Relaxed structures: PtTl2

In PtTl2, every Tl atom was replaced by Al, In or Pb. Each began in the structure of PtTl2, and the atoms and the lattice relaxed within its symmetry.

PtTl2 (I4/mcm), relaxed in PBE (our DFT code):
{"group": "I4/mcm", "cell": {"a": 7.043, "c": 5.658}, "sites": [["Pt", "4a", 0, 0, 0.25], ["Tl", "8h", 0.1609, 0.3391, 0.5]]}

PtTl2 (I4/mcm), relaxed in LDA (VASP):
{"group": "I4/mcm", "cell": {"a": 6.794, "c": 5.525}, "sites": [["Pt", "4a", 0, 0, 0.25], ["Tl", "8h", 0.1597, 0.3403, 0.5]]}

PtAl2 (I4/mcm), relaxed in PBE (our DFT code):
{"group": "I4/mcm", "cell": {"a": 6.077, "c": 5.343}, "sites": [["Al", "8h", 0.16, 0.34, 0], ["Pt", "4a", 0, 0, 0.25]]}

PtAl2 (I4/mcm), relaxed in LDA (VASP):
{"group": "I4/mcm", "cell": {"a": 5.997, "c": 5.27}, "sites": [["Al", "8h", 0.1606, 0.3394, 0], ["Pt", "4a", 0, 0, 0.25]]}

PtIn2 (I4/mcm), relaxed in PBE (our DFT code):
{"group": "I4/mcm", "cell": {"a": 6.738, "c": 5.59}, "sites": [["In", "8h", 0.1613, 0.3387, 0], ["Pt", "4a", 0, 0, 0.25]]}

PtIn2 (I4/mcm), relaxed in LDA (VASP):
{"group": "I4/mcm", "cell": {"a": 6.563, "c": 5.475}, "sites": [["In", "8h", 0.1605, 0.3395, 0], ["Pt", "4a", 0, 0, 0.25]]}

PtPb2 (I4/mcm), relaxed in PBE (our DFT code):
{"group": "I4/mcm", "cell": {"a": 7.09, "c": 5.859}, "sites": [["Pb", "8h", 0.1613, 0.3387, 0], ["Pt", "4a", 0, 0, 0.25]]}

PtPb2 (I4/mcm), relaxed in LDA (VASP):
{"group": "I4/mcm", "cell": {"a": 6.89, "c": 5.728}, "sites": [["Pb", "8h", 0.1605, 0.3395, 0], ["Pt", "4a", 0, 0, 0.25]]}

PtIn2 (I4/mcm), held on the lattice of PtTl2, relaxed in PBE (our DFT code):
{"group": "I4/mcm", "cell": {"a": 7.044, "c": 5.66}, "sites": [["In", "8h", 0.1654, 0.3346, 0.5], ["Pt", "4a", 0, 0, 0.25]]}

PtIn2 (I4/mcm), held on the lattice of PtTl2, relaxed in LDA (VASP):
{"group": "I4/mcm", "cell": {"a": 6.794, "c": 5.525}, "sites": [["In", "8h", 0.1638, 0.3362, 0.5], ["Pt", "4a", 0, 0, 0.25]]}

PtIn2 (I4/mcm), held on the lattice of PtTl2, relaxed in r2SCAN (our DFT code):
{"group": "I4/mcm", "cell": {"a": 6.943, "c": 5.62}, "sites": [["In", "8h", 0.1658, 0.3342, 0.5], ["Pt", "4a", 0, 0, 0.25]]}
